Crystal record: Na3WO4 (I-42m)

This crystal was derived from K3CrO4 (I-42m) by replacing K by Na, then replacing Cr by W.

VASP relaxed the cell in PBEsol, with PBE PAW potentials (O, Na_pv, W_sv), a 520 eV cutoff, Gaussian smearing of 0.1 eV. That geometry also served for TASK (VASP).

Computing times, on virtual CPUs of a shared Intel Xeon server
Method | k-points | One run
PBEsol (VASP) | 8×8×8 | not given
r2SCAN (GPAW) | 8×8×8 | 4.1 min on 8 CPUs
TASK (VASP) | 8×8×8 | not given
One run is the wall time to compute the 8-atom cell from scratch, at fixed geometry with those k-points, plus any analysis of its bands, orbitals and charges, which differs between methods.

The cell's proportions changed by 33% as it relaxed. TASK is a meta-GGA for band gaps, whose exchange depends strongly on the kinetic energy density, with LDA correlation. The density of states is a broadened average over interpolated bands, and can be 20% or more from the value at the Fermi level itself.

{"space_group": "I-42m (No. 121)", "abc_angstrom": [5.497, 5.497, 8.187], "angles": [90, 90, 90], "sites": [["O", "8i", 0.2119, 0.2119, 0.4011], ["Na", "2a", 0, 0, 0], ["Na", "4d", 0, 0.5, 0.25], ["W", "2b", 0, 0, 0.5]]}

Property | Method and value
Formation energy (eV/atom) | PBEsol gives −1.856
Volume per atom (Å³) | PBEsol gives 15.46
Density of states at E_F (states/eV per atom) | PBEsol gives 0.42, TASK gives 0.58

It has no band gap in PBEsol, and the states at the Fermi level are mainly W d and O p. r2SCAN in the program VASP has no result, as it relaxes the parent to another structure. The machine-learned potential PET-OMat-S has no result, as its cell changes shape by over a third as it relaxes.